Relaxed structures: Sn2PtS6

Sheets with different numbers of layers were taken from layered Sn2PtS6, stacked as in the bulk. Each sheet stands free in vacuum, and its atoms and in-plane lattice relaxed.

A sheet of Sn2PtS6 (C2/m), 1 layer, relaxed in r2SCAN+D3(BJ) (VASP):
9
Lattice="9.5168 -0.0021 0 -0.6864 3.5508 0 0 0 16.0364" pbc="T T F"
S 7.774 3.345 6.528
S 4.932 0.953 6.626
S 1.79 2.188 6.726
Pt 3.025 0.585 8.018
Sn 9.149 1.769 8.034
Sn 5.732 2.95 8.003
S 3.574 2.533 9.311
S 1.119 0.216 9.411
S 7.107 1.374 9.508

A sheet of Sn2PtS6 (C2/m), 1 layer, relaxed in rev-vdW-DF2 (VASP):
9
Lattice="9.5706 -0.0012 0 -0.6899 3.5691 0 0 0 16.0364" pbc="T T F"
S 7.817 3.362 6.507
S 4.95 0.957 6.613
S 1.808 2.201 6.719
Pt 3.042 0.588 8.018
Sn 9.199 1.778 8.034
Sn 5.766 2.966 8.003
S 3.587 2.545 9.318
S 1.134 0.219 9.423
S 7.149 1.382 9.529

A sheet of Sn2PtS6 (C2/m), 2 layers, relaxed in r2SCAN+D3(BJ) (VASP):
18
Lattice="9.5274 -0.0014 0 -0.6869 3.5534 0 0 0 21.6455" pbc="T T F"
S 7.774 3.346 6.437
S 4.944 0.956 6.557
S 1.803 2.192 6.637
Pt 3.031 0.586 7.937
Sn 9.164 1.772 7.93
Sn 5.741 2.953 7.932
S 3.573 2.534 9.233
S 1.113 0.215 9.308
S 7.134 1.379 9.423
S 4.981 0.963 12.223
S 1.474 2.128 12.337
S 7.855 3.362 12.412
Sn 2.95 0.57 13.716
Pt 9.084 1.756 13.708
Sn 5.687 2.942 13.714
S 0.784 0.152 15.008
S 7.171 1.386 15.088
S 3.654 2.549 15.208

A sheet of Sn2PtS6 (C2/m), 2 layers, relaxed in rev-vdW-DF2 (VASP):
18
Lattice="9.5966 -0.0004 0 -0.6915 3.5772 0 0 0 21.6455" pbc="T T F"
S 7.821 3.367 6.473
S 4.969 0.96 6.611
S 1.827 2.209 6.688
Pt 3.05 0.59 7.998
Sn 9.228 1.784 7.979
Sn 5.781 2.973 7.997
S 3.584 2.548 9.304
S 1.124 0.217 9.374
S 7.193 1.39 9.505
S 5.01 0.968 12.14
S 1.483 2.142 12.271
S 7.927 3.388 12.342
Pt 9.153 1.769 13.648
Sn 5.731 2.963 13.648
Sn 2.975 0.575 13.667
S 0.78 0.151 14.958
S 7.234 1.398 15.034
S 3.69 2.569 15.173
